Crystal record: Hf2GaSi (Pmn21)

The starting structure is that of HfSi (Pnma), with 1/2 of the Si replaced by Ga in one ordered arrangement.

How was it computed?
The geometry is from PBEsol (Quantum ESPRESSO, 50 Ry cutoff) under symmetry constraints. Values from the machine-learned potential PET-OMat-S follow a separate relaxation.

Computing times, on virtual CPUs of a shared server
Method | k-points | One run
PBEsol (Quantum ESPRESSO) | 10×5×7 | 3.2 min on 8 CPUs
r2SCAN (GPAW) | 10×5×7 | not given
PET-OMat-S | n/a | under 1 s on 1 CPU
One run is the wall time to compute the 8-atom cell from scratch, at fixed geometry with those k-points, plus any analysis of its bands, orbitals and charges, which differs between methods.

The density of states is a broadened average over interpolated bands, and can be 20% or more from the value at the Fermi level itself.

What does the calculation predict?
Property | Method and value
Formation energy (eV/atom) | PBEsol gives −0.751, PET-OMat-S gives −0.678
Volume per atom (Å³) | PBEsol gives 17.42, PET-OMat-S gives 17.97
Bulk modulus (GPa) | PET-OMat-S gives 135
Density of states at E_F (states/eV per atom) | PBEsol gives 0.45

It has no band gap in PBEsol, and the states at the Fermi level are mainly Hf d.

What is known of its stability?
At 0 K, PET-OMat-S finds no imaginary vibration in a supercell of 32 atoms.

Where are the atoms?
The crystal is orthorhombic (Pmn21). Its primitive cell in JSON:
{"lattice_angstrom": [[3.7218, 0.0, 0.0], [0.0, 7.0672, 0.0], [0.0, 0.0, 5.2985]], "species": ["Si", "Si", "Ga", "Ga", "Hf", "Hf", "Hf", "Hf"], "fractional": [[0.5, 0.2922, 0.1426], [0.0, 0.7078, 0.6426], [0.0, 0.2076, 0.8582], [0.5, 0.7924, 0.3582], [0.0, 0.0764, 0.3762], [0.5, 0.4311, 0.623], [0.5, 0.9236, 0.8762], [0.0, 0.5689, 0.123]]}